Relaxed structures: TiPdSi2

Films of TiPdSi2 with (010) faces were cut to different thicknesses. Each has the bulk's composition, and bare surfaces. Indices refer to the conventional cell of the ordered crystal (P21/m). The in-plane lattice was held at the bulk's, and all atoms relaxed.

The (010) surface of TiPdSi2 (P21/m), 5.3 Å film, relaxed in PBE (VASP):
12
Lattice="6.9807 0.0001 0 -0.316 4.9037 0 0 0 16.5443" pbc="T T F"
Si 3.174 0.576 6.219
Pd 5.17 4.477 6.608
Ti 2.065 2.908 6.702
Si 6.804 1.601 6.827
Pd 1.616 0.51 8.272
Ti 4.49 1.904 8.272
Si 6.751 3.529 8.272
Si 3.508 4.303 8.272
Si 6.804 1.601 9.717
Ti 2.065 2.908 9.842
Pd 5.17 4.477 9.937
Si 3.174 0.576 10.325

The (010) surface of TiPdSi2 (P21/m), 7.1 Å film, relaxed in PBE (VASP):
16
Lattice="6.9807 0.0001 0 -0.316 4.9037 0 0 0 18.3164" pbc="T T F"
Si 3.081 0.588 6.332
Si 6.747 1.762 6.437
Ti 2.031 2.979 6.576
Pd 5.523 4.454 6.909
Ti 4.58 1.871 8.23
Si 3.531 4.249 8.214
Pd 1.365 0.566 8.298
Si 0.093 3.191 8.292
Si 6.572 1.713 10.025
Pd 5.299 4.337 10.019
Si 3.133 0.654 10.102
Ti 2.085 3.033 10.086
Pd 1.142 0.45 11.407
Ti 4.633 1.925 11.741
Si -0.082 3.142 11.879
Si 3.583 4.316 11.984
